Relaxed structures: NaMnP

Films of NaMnP with (100) faces were cut to different thicknesses. Each has the bulk's composition, and bare surfaces. Indices refer to the conventional cell of the ordered crystal (P4/nmm). The in-plane lattice was held at the bulk's, and all atoms relaxed.

The (100) surface of NaMnP (P4/nmm), 3.8 Å film, spin-polarized, relaxed in PBE (VASP):
6
Lattice="3.7553 0 0 0 7.0828 0 0 0 14.8776" pbc="T T F"
Na 0 2.674 6.22
P 0 5.56 6.743
Mn 1.878 6.758 6.682
P 1.878 1.522 8.135
Mn 0 0.325 8.195
Na 1.878 4.409 8.658

The (100) surface of NaMnP (P4/nmm), 5.6 Å film, spin-polarized, relaxed in PBE (VASP):
9
Lattice="3.7553 0 0 0 7.0828 0 0 0 16.7552" pbc="T T F"
Na 0 2.601 6.32
P 0 5.731 6.512
Mn 1.878 6.957 6.695
Mn 0 0.057 8.378
P 1.878 1.478 8.378
Na 1.878 4.483 8.378
Mn 1.878 6.957 10.06
P 0 5.731 10.243
Na 0 2.601 10.435

The (100) surface of NaMnP (P4/nmm), 7.5 Å film, spin-polarized, relaxed in PBE (VASP):
12
Lattice="3.7553 0 0 0 7.0828 0 0 0 18.6328" pbc="T T F"
Na 0 2.498 6.245
P 0 5.663 6.513
Mn 1.878 6.892 6.655
P 1.878 1.357 8.353
Na 1.878 4.476 8.377
Mn 0 7.054 8.412
Mn 1.878 0.029 10.221
Na 0 2.607 10.255
P 0 5.725 10.279
Mn 0 0.191 11.978
P 1.878 1.42 12.119
Na 1.878 4.585 12.388

The (100) surface of NaMnP (P4/nmm), 9.4 Å film, spin-polarized, relaxed in PBE (VASP):
15
Lattice="3.7553 0 0 0 7.0828 0 0 0 20.5104" pbc="T T F"
Na 0 2.59 6.329
P 0 5.689 6.539
Mn 1.878 6.927 6.649
P 1.878 1.39 8.337
Mn 0 0.042 8.394
Na 1.878 4.534 8.401
Mn 1.878 0.067 10.255
Na 0 2.548 10.255
P 0 5.803 10.255
Mn 0 0.042 12.116
Na 1.878 4.534 12.11
P 1.878 1.39 12.173
Mn 1.878 6.927 13.861
P 0 5.689 13.971
Na 0 2.59 14.182
